Relaxed structures: Ag4Zn5

Films of Ag4Zn5 with (100) faces were cut to different thicknesses. Each has the bulk's composition, and bare surfaces. Indices refer to the conventional cell of the ordered crystal (I4/mmm). On the cubic axes of the simpler crystal in which Zn and Ag aren't told apart, (100) is of the type {110}. The in-plane lattice was held at the bulk's, and all atoms relaxed.

The (100) surface of Ag4Zn5 (I4/mmm), 4.1 Å film, relaxed in r2SCAN:
9
Lattice="8.2604 0 0 0 4.0741 0 0 0 15.9292" pbc="T T F"
Ag 0 0 6.551
Zn 2.766 0 6.652
Zn 5.494 0 6.652
Ag 1.466 2.037 7.965
Zn 4.13 2.037 7.965
Ag 6.794 2.037 7.965
Zn 2.766 0 9.277
Zn 5.494 0 9.277
Ag 0 0 9.379

The (100) surface of Ag4Zn5 (I4/mmm), 4.1 Å film, relaxed in PBEsol:
9
Lattice="8.1998 0 0 0 4.0388 0 0 0 15.9292" pbc="T T F"
Ag 0 0 6.571
Zn 2.736 0 6.658
Zn 5.464 0 6.658
Ag 1.449 2.019 7.965
Zn 4.1 2.019 7.965
Ag 6.751 2.019 7.965
Zn 2.736 0 9.271
Zn 5.464 0 9.271
Ag 0 0 9.359

The (100) surface of Ag4Zn5 (I4/mmm), 8.2 Å film, relaxed in r2SCAN:
18
Lattice="8.2604 0 0 0 4.0741 0 0 0 20.0486" pbc="T T F"
Ag 0 0 6.557
Zn 2.792 0 6.782
Zn 5.468 0 6.782
Zn 4.13 2.037 7.782
Ag 1.478 2.037 7.853
Ag 6.782 2.037 7.853
Ag 0 0 9.447
Zn 2.764 0 9.442
Zn 5.496 0 9.442
Zn 1.366 2.037 10.606
Ag 4.13 2.037 10.602
Zn 6.894 2.037 10.606
Ag 2.652 0 12.196
Ag 5.609 0 12.196
Zn 0 0 12.267
Zn 1.338 2.037 13.266
Zn 6.923 2.037 13.266
Ag 4.13 2.037 13.491

The (100) surface of Ag4Zn5 (I4/mmm), 8.2 Å film, relaxed in PBEsol:
18
Lattice="8.1998 0 0 0 4.0388 0 0 0 20.0486" pbc="T T F"
Ag 0 0 6.611
Zn 2.758 0 6.786
Zn 5.442 0 6.786
Zn 4.1 2.019 7.798
Ag 1.464 2.019 7.886
Ag 6.736 2.019 7.886
Zn 2.738 0 9.431
Zn 5.462 0 9.431
Ag 0 0 9.468
Zn 1.362 2.019 10.618
Ag 4.1 2.019 10.581
Zn 6.838 2.019 10.618
Ag 2.636 0 12.162
Ag 5.564 0 12.162
Zn 0 0 12.25
Zn 1.342 2.019 13.262
Zn 6.858 2.019 13.262
Ag 4.1 2.019 13.438

The (100) surface of Ag4Zn5 (I4/mmm), 12.4 Å film, relaxed in r2SCAN:
27
Lattice="8.2604 0 0 0 4.0741 0 0 0 24.1681" pbc="T T F"
Ag 0 0 6.578
Zn 2.798 0 6.738
Zn 5.463 0 6.738
Zn 4.13 2.037 7.643
Ag 1.487 2.037 7.888
Ag 6.773 2.037 7.888
Ag 0 0 9.426
Zn 2.759 0 9.379
Zn 5.501 0 9.379
Ag 4.13 2.037 10.517
Zn 1.351 2.037 10.71
Zn 6.909 2.037 10.71
Zn 0 0 12.084
Ag 2.677 0 12.084
Ag 5.583 0 12.084
Zn 1.351 2.037 13.458
Zn 6.909 2.037 13.458
Ag 4.13 2.037 13.651
Ag 0 0 14.742
Zn 2.759 0 14.789
Zn 5.501 0 14.789
Ag 1.487 2.037 16.28
Ag 6.773 2.037 16.28
Zn 4.13 2.037 16.525
Zn 2.798 0 17.43
Zn 5.463 0 17.43
Ag 0 0 17.59

The (100) surface of Ag4Zn5 (I4/mmm), 12.4 Å film, relaxed in PBEsol:
27
Lattice="8.1998 0 0 0 4.0388 0 0 0 24.1681" pbc="T T F"
Ag 0 0 6.627
Zn 2.765 0 6.755
Zn 5.435 0 6.755
Zn 4.1 2.019 7.717
Ag 1.469 2.019 7.923
Ag 6.731 2.019 7.923
Ag 0 0 9.449
Zn 2.737 0 9.392
Zn 5.463 0 9.392
Ag 4.1 2.019 10.547
Zn 1.346 2.019 10.718
Zn 6.854 2.019 10.718
Zn 0 0 12.084
Ag 2.658 0 12.084
Ag 5.542 0 12.084
Zn 1.346 2.019 13.451
Zn 6.854 2.019 13.451
Ag 4.1 2.019 13.621
Ag 0 0 14.72
Zn 2.737 0 14.777
Zn 5.463 0 14.777
Ag 1.469 2.019 16.245
Ag 6.731 2.019 16.245
Zn 4.1 2.019 16.451
Zn 2.765 0 17.413
Zn 5.435 0 17.413
Ag 0 0 17.542

The (100) surface of Ag4Zn5 (I4/mmm), 16.5 Å film, relaxed in r2SCAN:
36
Lattice="8.2604 0 0 0 4.0741 0 0 0 28.2876" pbc="T T F"
Ag 0 0 6.596
Zn 2.799 0 6.738
Zn 5.462 0 6.738
Zn 4.13 2.037 7.595
Ag 1.493 2.037 7.886
Ag 6.768 2.037 7.886
Ag 0 0 9.421
Zn 2.745 0 9.391
Zn 5.516 0 9.391
Ag 4.13 2.037 10.504
Zn 1.359 2.037 10.719
Zn 6.901 2.037 10.719
Zn 0 0 12.069
Ag 2.669 0 12.098
Ag 5.592 0 12.098
Zn 1.353 2.037 13.431
Zn 6.907 2.037 13.431
Ag 4.13 2.037 13.547
Ag 0 0 14.741
Zn 2.777 0 14.857
Zn 5.484 0 14.857
Ag 1.461 2.037 16.19
Zn 4.13 2.037 16.219
Ag 6.799 2.037 16.19
Zn 2.771 0 17.568
Zn 5.489 0 17.568
Ag 0 0 17.783
Zn 1.386 2.037 18.897
Ag 4.13 2.037 18.866
Zn 6.875 2.037 18.897
Ag 2.637 0 20.402
Ag 5.623 0 20.402
Zn 0 0 20.693
Zn 1.332 2.037 21.549
Zn 6.929 2.037 21.549
Ag 4.13 2.037 21.691

The (100) surface of Ag4Zn5 (I4/mmm), 16.5 Å film, relaxed in PBEsol:
36
Lattice="8.1998 0 0 0 4.0388 0 0 0 28.2876" pbc="T T F"
Ag 0 0 6.653
Zn 2.766 0 6.768
Zn 5.434 0 6.768
Zn 4.1 2.019 7.7
Ag 1.472 2.019 7.93
Ag 6.728 2.019 7.93
Zn 2.722 0 9.413
Zn 5.478 0 9.413
Ag 0 0 9.458
Ag 4.1 2.019 10.547
Zn 1.352 2.019 10.738
Zn 6.848 2.019 10.738
Zn 0 0 12.09
Ag 2.651 0 12.104
Ag 5.549 0 12.104
Zn 1.349 2.019 13.443
Zn 6.85 2.019 13.443
Ag 4.1 2.019 13.543
Ag 0 0 14.745
Zn 2.751 0 14.845
Zn 5.449 0 14.845
Ag 1.449 2.019 16.184
Zn 4.1 2.019 16.197
Ag 6.751 2.019 16.184
Zn 2.748 0 17.55
Zn 5.452 0 17.55
Ag 0 0 17.74
Ag 4.1 2.019 18.83
Zn 1.378 2.019 18.874
Zn 6.822 2.019 18.874
Ag 2.628 0 20.358
Ag 5.571 0 20.358
Zn 0 0 20.588
Zn 1.334 2.019 21.52
Zn 6.866 2.019 21.52
Ag 4.1 2.019 21.635
